Computed properties of Pt3Se4Te2 (P3m1)

The starting structure is that of PtSe2 (P-3m1), with 1/3 of the Se replaced by Te in one ordered arrangement.

PBE+D3(BJ): plane-wave DFT (VASP), gave the structure

Computing times, on virtual CPUs of a shared server
Method | k-points | One run
PBE+D3(BJ) (VASP) | 10×10×2 | 2.6 min on 1 CPU
One run is the wall time to compute the 9-atom cell from scratch, at fixed geometry with those k-points, plus any analysis of its bands, orbitals and charges, which differs between methods.

The density of states is a broadened average over interpolated bands, and can be 20% or more from the value at the Fermi level itself.

The crystal is trigonal (P3m1). Its primitive cell in fractional coordinates:
a, b, c = 3.876, 3.876, 14.596 Å; α, β, γ = 90°, 90°, 120°
Se 0.6667 0.3333 0.0888
Se 0 0 0.5779
Se 0.6667 0.3333 0.4295
Se 0.6667 0.3333 0.7461
Te 0 0 0.2465
Te 0 0 0.9049
Pt 0.3333 0.6667 0.0017
Pt 0.3333 0.6667 0.3423
Pt 0.3333 0.6667 0.6625

Method | Formation energy (eV/atom) | Volume per atom (Å³) | Density of states at E_F (states/eV per atom)
PBE+D3(BJ) | −0.373 | 21.11 | 0.34

It has no band gap in PBE+D3(BJ), and the states at the Fermi level are mainly Pt d and Se p.